Ge2AsP (I41md)

Ge2AsP was derived from GeP (I4mm) by replacing 50% of the P by As in an ordered pattern.

Method
We optimised the atoms and lattice with plane-wave r2SCAN in our DFT code, keeping the symmetry. For comparison we relaxed it with the hybrid HSE06 (our DFT code), PBEsol (our DFT code) and the machine-learned potential SevenNet-0.

Computing times, on virtual CPUs of a shared Intel Xeon server
Method | k-points | One run
r2SCAN (our DFT code) | 7×7×7 | 2.5 min on 1 CPU
r2SCAN (GPAW) | 7×7×7 | not given
PBEsol (our DFT code) | 7×7×7 | 1.8 min on 1 CPU
mBEEF (VASP) | 7×7×7 | not given
r2SCAN (our DFT code, second run) | 7×7×7 | 1.8 min on 1 CPU
HSE06 (our DFT code) | 6×6×6 | 3.8 min on 4 CPUs
HISS (our DFT code) | 6×6×6 | 3.8 min on 4 CPUs
SevenNet-0 | n/a | under 1 s on 1 CPU
One run is the wall time to compute the 8-atom cell from scratch, at fixed geometry with those k-points, plus any analysis of its bands, orbitals and charges, which differs between methods.

The formation energy's elemental references include orthorhombic P. HSE06 tends to make a metal's bands too wide and its moments too large, so a GGA is often nearer to measurement. The density of states is a broadened average over interpolated bands, and can be 20% or more from the value at the Fermi level itself.

Structure
Tetragonal, I41md (No. 109), with a = 5.123 Å, c = 11.639 Å
As 4a (0, 0, 0.2069)
P 4a (0, 0, 0.7101)
Ge 4a (0, 0, 0.9945), 4a (0, 0, 0.5050)

Properties
Property | Method and value
Formation energy (eV/atom) | r2SCAN gives 0.093, HSE06 gives 0.101, PBEsol gives 0.012, SevenNet-0 gives 0.016
Volume per atom (Å³) | r2SCAN gives 19.09, HSE06 gives 18.91, PBEsol gives 18.65, SevenNet-0 gives 20.29
Bulk modulus (GPa) | HSE06 gives 79, PBEsol gives 80
Density of states within 0.4 eV of E_F (states/eV per atom) | r2SCAN gives 0.22, HSE06 gives 0.22, PBEsol gives 0.25

It has no band gap in r2SCAN. It has none in HSE06 or HISS either.

Stability
At 0 K, r2SCAN finds no imaginary vibration at the zone centre, though SevenNet-0 finds a vibration that is very soft or unstable. In r2SCAN it is unstable against its elements.